Relaxed structures: Zr3NbN4

The amount of O in Zr3NbN4 was varied, by putting it in place of one N atom (site 3 of 4) in cells of 32 and 16 atoms. In each cell the atoms and the lattice relaxed.

O substituting for N (site 3 of 4) in Zr3NbN4 (I4/mmm), 6.25% O, relaxed in r2SCAN (VASP):
{"group": "Cmmm", "cell": {"a": 6.423, "b": 18.266, "c": 6.416}, "sites": [["N", "2a", 0, 0, 0], ["N", "2b", 0, 0.5, 0], ["N", "2d", 0, 0, 0.5], ["N", "4i", 0, 0.2509, 0], ["N", "4j", 0, 0.2463, 0.5], ["N", "16r", 0.2477, 0.3755, 0.2521], ["Nb", "4i", 0, 0.1267, 0], ["Nb", "4j", 0, 0.3654, 0.5], ["O", "2c", 0, 0.5, 0.5], ["Zr", "4i", 0, 0.3762, 0], ["Zr", "4j", 0, 0.1244, 0.5], ["Zr", "8m", 0.25, 0.25, 0.2512], ["Zr", "8o", 0.2421, 0, 0.2413]]}

O substituting for N (site 3 of 4) in Zr3NbN4 (I4/mmm), 6.25% O, relaxed in PBE (Quantum ESPRESSO):
{"group": "Cmmm", "cell": {"a": 6.432, "b": 18.288, "c": 6.427}, "sites": [["N", "2a", 0, 0, 0], ["N", "2b", 0, 0.5, 0], ["N", "2d", 0, 0, 0.5], ["N", "4i", 0, 0.2506, 0], ["N", "4j", 0, 0.2471, 0.5], ["N", "16r", 0.248, 0.3753, 0.2517], ["Nb", "4i", 0, 0.1268, 0], ["Nb", "4j", 0, 0.3659, 0.5], ["O", "2c", 0, 0.5, 0.5], ["Zr", "4i", 0, 0.3762, 0], ["Zr", "4j", 0, 0.1244, 0.5], ["Zr", "8m", 0.25, 0.25, 0.2506], ["Zr", "8o", 0.2424, 0, 0.2419]]}

O substituting for N (site 3 of 4) in Zr3NbN4 (I4/mmm), 12.5% O, relaxed in r2SCAN (VASP):
{"group": "I4/mmm", "cell": {"a": 4.532, "c": 18.307}, "sites": [["N", "2b", 0, 0, 0.5], ["N", "4e", 0, 0, 0.2528], ["N", "8g", 0, 0.5, 0.125], ["Nb", "4e", 0, 0, 0.1324], ["O", "2a", 0, 0, 0], ["Zr", "4c", 0, 0.5, 0], ["Zr", "4d", 0, 0.5, 0.25], ["Zr", "4e", 0, 0, 0.377]]}

O substituting for N (site 3 of 4) in Zr3NbN4 (I4/mmm), 12.5% O, relaxed in PBE (Quantum ESPRESSO):
{"group": "I4/mmm", "cell": {"a": 4.54, "c": 18.34}, "sites": [["N", "2b", 0, 0, 0.5], ["N", "4e", 0, 0, 0.2523], ["N", "8g", 0, 0.5, 0.1251], ["Nb", "4e", 0, 0, 0.1325], ["O", "2a", 0, 0, 0], ["Zr", "4c", 0, 0.5, 0], ["Zr", "4d", 0, 0.5, 0.25], ["Zr", "4e", 0, 0, 0.3769]]}
